RbLiTeBr4Cl2 (C2)

RbLiTeBr4Cl2 was derived from CsLiTeCl6 (P312) by replacing 66.7% of the Cl by Br in an ordered pattern, then replacing Cs by Rb.

The geometry is from PBEsol (GPAW, 500 eV cutoff) under symmetry constraints. Values from the hybrid HSE06 (VASP) and the machine-learned potential MACE-MPA-0+D3(BJ) follow a separate relaxation.

Computing times, on virtual CPUs of a shared Intel Xeon server
Method | k-points | One run
PBEsol (GPAW) | 4×4×3 | 1.9 min on 2 CPUs
r2SCAN (GPAW) | 4×4×3 | 4.8 min on 2 CPUs
MGGAC (VASP) | 4×4×3 | not given
DD-r2SCANH (VASP) | 3×3×2 | not given
HSE06 (VASP) | 3×3×2 | not given
MACE-MPA-0+D3(BJ) | n/a | under 1 s on 1 CPU
One run is the wall time to compute the 9-atom cell from scratch, at fixed geometry with those k-points, plus any analysis of its bands, orbitals and charges, which differs between methods. One run of DD-r2SCANH (VASP) leaves out the run for its permittivity. Semilocal runs correct the energies, forces and stresses of HSE06 (VASP) for a coarse k-mesh, and a single run's time leaves them out.

Spin-orbit coupling is left out of the properties listed below, though the crystal holds Te. The formation energy's elemental references include the Br2 molecule. The HSE06 k-mesh is coarse, which can put its gap about 0.05 eV off.

Method | Band gap (eV) | Formation energy (eV/atom) | Volume per atom (Å³) | Bulk modulus (GPa)
PBEsol | 2.63 | −1.169 | 33.60 | 12
HSE06 | 3.40 | −1.123 | 35.31 | n/a
MACE-MPA-0+D3(BJ) | n/a | −1.304 | 33.56 | 13

In PBEsol the gap is nearly direct; the valence edge is mainly Br p; the conduction edge is mainly Te p and Br p. The hybrid DD-r2SCANH in the program VASP disagrees on the band gap, giving 4.31 eV. Local-orbital PBEsol+D3 in the program SIESTA has no result, as it relaxes the parent to another structure.

At 0 K, PBEsol finds no imaginary vibration at the zone centre, though MACE-MPA-0+D3(BJ) finds a vibration that is very soft or unstable.

The crystal is monoclinic (C2). Its primitive cell in POSCAR format:
RbLiTeBr4Cl2
1.0
6.8585 -0.0457 0.0551
-3.4689 5.9168 0.0551
0.068 0.1178 7.4826
Li Cl Br Te Rb
1 2 4 1 1
Direct
0.3256 0.6744 0.5
0.3579 0.9954 0.6822
0.0046 0.6421 0.3178
0.986 0.356 0.7157
0.6147 0.6225 0.7149
0.644 0.014 0.2843
0.3775 0.3853 0.2851
0.6647 0.3353 0.5
0.0251 0.9749 0